Orthorhombic Ta2Ti3Nb4 from first principles

This crystal was built from Ta5Nb4 (Fmmm) by replacing 60% of the Ta by Ti in an ordered pattern.

The geometry is from r2SCAN (our DFT code, 500 eV cutoff) under symmetry constraints. Values from the hybrid HSE06 (our DFT code), PBEsol (our DFT code) and the machine-learned potential PET-MAD-S 1.6 follow a separate relaxation.

Computing times, on virtual CPUs of a shared Intel Xeon server
Method | k-points | One run
r2SCAN (our DFT code) | 7×7×7 | 2.1 min on 1 CPU
r2SCAN (VASP) | 7×7×7 | not given
PBEsol (our DFT code) | 7×7×7 | 69 s on 1 CPU
MS-B86bl (VASP) | 7×7×7 | not given
r2SCAN+D3(BJ) (our DFT code) | 7×7×7 | 82 s on 1 CPU
HSE06 (our DFT code) | 7×7×7 | 2.2 min on 8 CPUs
PET-MAD-S 1.6 | n/a | under 1 s on 1 CPU
One run is the wall time to compute the 9-atom cell from scratch, at fixed geometry with those k-points, plus any analysis of its bands, orbitals and charges, which differs between methods.

HSE06 tends to make a metal's bands too wide and its moments too large, so a GGA is often nearer to measurement. The density of states is a broadened average over interpolated bands, and can be 20% or more from the value at the Fermi level itself.

Orthorhombic, Fmmm (No. 69), with a = 4.689 Å, b = 9.667 Å, c = 14.060 Å
Nb 16m (0, 0.173, 0.1658)
Ti 4a (0, 0, 0), 8i (0, 0, 0.3299)
Ta 8h (0, 0.333, 0)

Property | Method and value
Formation energy (eV/atom) | r2SCAN gives 0.060, HSE06 gives 0.092, PBEsol gives 0.046, PET-MAD-S 1.6 gives 0.047
Volume per atom (Å³) | r2SCAN gives 17.71, HSE06 gives 17.67, PBEsol gives 17.17, PET-MAD-S 1.6 gives 17.83
Bulk modulus (GPa) | PET-MAD-S 1.6 gives 120
Density of states within 0.4 eV of E_F (states/eV per atom) | r2SCAN gives 1.53, HSE06 gives 1.24, PBEsol gives 1.57

It has no band gap in r2SCAN, and the states at the Fermi level are mainly Ti d and Nb d. It has none in HSE06 either.

At 0 K, PBEsol finds no imaginary vibration at the zone centre. In r2SCAN it is unstable against its elements.